Relaxed structures: Hf5CN4

Films of Hf5CN4 were cut with (001) or (110) faces. Each has the bulk's composition, and bare surfaces. Indices refer to the conventional cell of the ordered crystal (I4/mmm). On the cubic axes of the simpler crystal in which C and N aren't told apart, (001) is of the type {100} and (110) is of the type {100}. The in-plane lattice was held at the bulk's, and all atoms relaxed.

Hf5CN4 (I4/mmm), relaxed in r2SCAN:
{"group": "I4/mmm", "cell": {"a": 3.214, "c": 22.788}, "sites": [["C", "2b", 0, 0, 0.5], ["Hf", "2a", 0, 0, 0], ["Hf", "4e", 0, 0, 0.2008], ["Hf", "4e", 0, 0, 0.4008], ["N", "4e", 0, 0, 0.1013], ["N", "4e", 0, 0, 0.3003]]}

Hf5CN4 (I4/mmm), relaxed in PBEsol:
{"group": "I4/mmm", "cell": {"a": 3.197, "c": 22.65}, "sites": [["C", "2b", 0, 0, 0.5], ["Hf", "2a", 0, 0, 0], ["Hf", "4e", 0, 0, 0.2006], ["Hf", "4e", 0, 0, 0.4004], ["N", "4e", 0, 0, 0.101], ["N", "4e", 0, 0, 0.3]]}

The (001) surface of Hf5CN4 (I4/mmm), 11.3 Å film, relaxed in r2SCAN:
10
Lattice="3.2139 0 0 0 3.2139 0 0 0 22.0862" pbc="T T F"
N 0 0 6.439
Hf 1.607 1.607 6.606
N 1.607 1.607 8.742
Hf 0 0 8.788
C 0 0 11.043
Hf 1.607 1.607 11.043
Hf 0 0 13.298
N 1.607 1.607 13.345
Hf 1.607 1.607 15.481
N 0 0 15.647

The (001) surface of Hf5CN4 (I4/mmm), 11.3 Å film, relaxed in PBEsol:
10
Lattice="3.1968 0 0 0 3.1968 0 0 0 22.0862" pbc="T T F"
N 0 0 6.461
Hf 1.598 1.598 6.63
Hf 0 0 8.794
N 1.598 1.598 8.761
C 0 0 11.043
Hf 1.598 1.598 11.043
Hf 0 0 13.292
N 1.598 1.598 13.325
Hf 1.598 1.598 15.456
N 0 0 15.625

The (110) surface of Hf5CN4 (I4/mmm), 9.0 Å film, relaxed in r2SCAN:
40
Lattice="4.5451 0 0 -2.2726 11.394 0 0 0 19.7814" pbc="T T F"
C 0 0 6.351
Hf 2.273 0 6.544
N 2.273 2.33 6.491
N 0 4.571 6.471
N 2.273 6.823 6.471
N 0 9.064 6.491
Hf 0 2.25 6.597
Hf 2.273 4.552 6.624
Hf 0 6.842 6.624
Hf 2.273 9.144 6.597
C 2.273 0 8.682
N 0 2.313 8.682
N 2.273 4.505 8.677
N 0 6.889 8.677
N 2.273 9.081 8.682
Hf 0 0 8.802
Hf 2.273 2.225 8.823
Hf 0 4.597 8.835
Hf 2.273 6.797 8.835
Hf 0 9.169 8.823
Hf 2.273 4.597 10.946
Hf 0 6.797 10.946
Hf 2.273 0 10.979
Hf 0 2.225 10.958
Hf 2.273 9.169 10.958
C 0 0 11.1
N 2.273 2.313 11.099
N 0 4.505 11.105
N 2.273 6.889 11.105
N 0 9.081 11.099
Hf 0 0 13.237
Hf 2.273 2.25 13.184
Hf 0 4.552 13.157
Hf 2.273 6.842 13.157
Hf 0 9.144 13.184
N 0 2.33 13.29
N 2.273 4.571 13.31
N 0 6.823 13.31
N 2.273 9.064 13.29
C 2.273 0 13.431

The (110) surface of Hf5CN4 (I4/mmm), 9.0 Å film, relaxed in PBEsol:
40
Lattice="4.5209 0 0 -2.2605 11.3249 0 0 0 19.7814" pbc="T T F"
C 0 0 6.383
N 2.26 2.308 6.504
N 0 4.546 6.483
N 2.26 6.779 6.483
N 0 9.017 6.504
Hf 2.26 0 6.563
Hf 0 2.245 6.617
Hf 2.26 4.526 6.644
Hf 0 6.799 6.644
Hf 2.26 9.08 6.617
C 2.26 0 8.701
N 0 2.285 8.699
N 2.26 4.499 8.709
N 0 6.826 8.709
N 2.26 9.04 8.699
Hf 0 0 8.798
Hf 2.26 2.227 8.823
Hf 0 4.552 8.825
Hf 2.26 6.773 8.825
Hf 0 9.097 8.823
Hf 2.26 0 10.983
Hf 0 2.227 10.958
Hf 2.26 4.552 10.956
Hf 0 6.773 10.956
Hf 2.26 9.097 10.958
C 0 0 11.081
N 2.26 2.285 11.082
N 0 4.499 11.072
N 2.26 6.826 11.072
N 0 9.04 11.082
Hf 0 4.526 13.137
Hf 2.26 6.799 13.137
Hf 0 0 13.219
Hf 2.26 2.245 13.165
Hf 0 9.08 13.165
N 0 2.308 13.278
N 2.26 4.546 13.298
N 0 6.779 13.298
N 2.26 9.017 13.278
C 2.26 0 13.398
